Relaxed structures: MnGa4

In MnGa4, every Mn atom was replaced by Cr, Fe or Cu. Each began in the structure of MnGa4, and the atoms and the lattice relaxed within its symmetry.

MnGa4 (Im-3m), spin-polarized, relaxed in PBE (SIESTA):
{"group": "Im-3m", "cell": {"a": 5.638}, "sites": [["Ga", "8c", 0.25, 0.25, 0.25], ["Mn", "2a", 0, 0, 0]]}

CrGa4 (Im-3m), relaxed in PBE (SIESTA):
{"group": "Im-3m", "cell": {"a": 5.685}, "sites": [["Cr", "2a", 0, 0, 0], ["Ga", "8c", 0.25, 0.25, 0.25]]}

FeGa4 (Im-3m), relaxed in PBEsol (VASP) (doubtful):
{"group": "Im-3m", "cell": {"a": 5.473}, "sites": [["Fe", "2a", 0, 0, 0], ["Ga", "8c", 0.25, 0.25, 0.25]]}

FeGa4 (Im-3m), relaxed in r2SCAN (GPAW) (doubtful):
{"group": "Im-3m", "cell": {"a": 5.504}, "sites": [["Fe", "2a", 0, 0, 0], ["Ga", "8c", 0.25, 0.25, 0.25]]}

FeGa4 (Im-3m), relaxed in PBE (SIESTA) (doubtful):
{"group": "Im-3m", "cell": {"a": 5.596}, "sites": [["Fe", "2a", 0, 0, 0], ["Ga", "8c", 0.25, 0.25, 0.25]]}

CuGa4 (Im-3m), unstable to distortion according to a learned potential, relaxed in r2SCAN (GPAW):
{"group": "Im-3m", "cell": {"a": 5.642}, "sites": [["Cu", "2a", 0, 0, 0], ["Ga", "8c", 0.25, 0.25, 0.25]]}

CuGa4 (Im-3m), unstable to distortion according to a learned potential, relaxed in PBE (SIESTA):
{"group": "Im-3m", "cell": {"a": 5.777}, "sites": [["Cu", "2a", 0, 0, 0], ["Ga", "8c", 0.25, 0.25, 0.25]]}
